Relaxed structures: YIn3

In YIn3, every In atom was replaced by Sn or Pb. Each began in the structure of YIn3, and the atoms and the lattice relaxed within its symmetry.

YIn3 (Pm-3m), relaxed in optB88-vdW (CP2K):
{"group": "Pm-3m", "cell": {"a": 4.657}, "sites": [["In", "3c", 0, 0.5, 0.5], ["Y", "1a", 0, 0, 0]]}

YPb3 (Pm-3m), relaxed in optB88-vdW (CP2K):
{"group": "Pm-3m", "cell": {"a": 4.939}, "sites": [["Pb", "3c", 0, 0.5, 0.5], ["Y", "1a", 0, 0, 0]]}

YSn3 (Pm-3m), held on the lattice of YIn3, relaxed in PBE (VASP):
{"group": "Pm-3m", "cell": {"a": 4.651}, "sites": [["Sn", "3c", 0, 0.5, 0.5], ["Y", "1a", 0, 0, 0]]}

YSn3 (Pm-3m), held on the lattice of YIn3, relaxed in r2SCAN (our DFT code):
{"group": "Pm-3m", "cell": {"a": 4.615}, "sites": [["Sn", "3c", 0, 0.5, 0.5], ["Y", "1a", 0, 0, 0]]}
